Crystal record: Cd3Zn2Te5 (I-4m2)

The starting structure is that of CdTe (F-43m), with 2/5 of the Cd replaced by Zn in one ordered arrangement.

Our DFT code relaxed the cell in r2SCAN, with our DFT code's soft PAW datasets, plane waves to 500 eV, Gaussian smearing of 0.02 eV. That geometry also served for the hybrid HSE06 (our DFT code).

Computing times, on virtual CPUs of a shared AMD EPYC server
Method | k-points | One run
r2SCAN (our DFT code) | 6×6×6 | 87 s on 1 CPU
r2SCAN+rVV10 (VASP) | 6×6×6 | not given
TASK (VASP) | 6×6×6 | not given
HSE06 (our DFT code) | 3×3×3 | 42 s on 2 CPUs
DD-RSH-CAM (our DFT code) | 3×3×3 | 66 s on 2 CPUs
One run is the wall time to compute the 10-atom cell from scratch, at fixed geometry with those k-points, plus any analysis of its bands, orbitals and charges, which differs between methods. One run of DD-RSH-CAM (our DFT code) leaves out the run for its permittivity.

Spin-orbit coupling is left out of the properties listed below, though the crystal holds Te. For the thermal conductivity, force constants were fitted to randomly displaced supercells, with k-meshes of their own, for the phonons' Boltzmann equation with three-phonon, four-phonon and isotope scattering. The crystal is perfect, ordered and at its 0 K volume, and conduction and scattering by electrons are left out. With r2SCAN or PBEsol, half of about 90 measured crystals came within a fifth and nine in ten within a factor of 2, not counting the softest and most anharmonic, for which no value is given. A random alloy can conduct several times less than an ordered one, and tens of times less if its masses differ widely. A learned potential lacks long-range dipole forces, and is typically 10 to 25% from DFT.

The crystal is tetragonal (I-4m2). Its primitive cell in fractional coordinates:
a, b, c = 4.496, 4.496, 16.376 Å; α, β, γ = 97.89°, 82.11°, 90°
Zn 0.9015 0.0985 0.1969
Zn 0.0985 0.9015 0.8031
Cd 0.5 0.5 0
Cd 0.697 0.303 0.6061
Cd 0.303 0.697 0.3939
Te 0.5532 0.9468 0.8935
Te 0.1437 0.3563 0.7126
Te 0.75 0.75 0.5
Te 0.3563 0.1437 0.2874
Te 0.9468 0.5532 0.1065

Property | r2SCAN | HSE06
Band gap (eV) | 1.30 | 1.71
Formation energy (eV/atom) | −0.554 | n/a
Volume per atom (Å³) | 32.47 | n/a
Mean lattice thermal conductivity at 300 K (W/(m K)) | 4.75 | n/a

In r2SCAN the gap is direct; the valence edge is mainly Te p; the conduction edge is mainly Cd s, Te s and Zn s. LDA+SOC in our DFT code disagrees on the band gap, giving 0.26 eV. Local-orbital PBEsol in the program SIESTA disagrees on the formation energy, giving −0.283 eV/atom.

The measured band gap is 1.842 eV at 4 K (Kosyak et al., 2016; on samples of about this composition whose sites are disordered), while HSE06 gives 1.71 eV.

At 0 K, r2SCAN finds no imaginary vibration at the zone centre.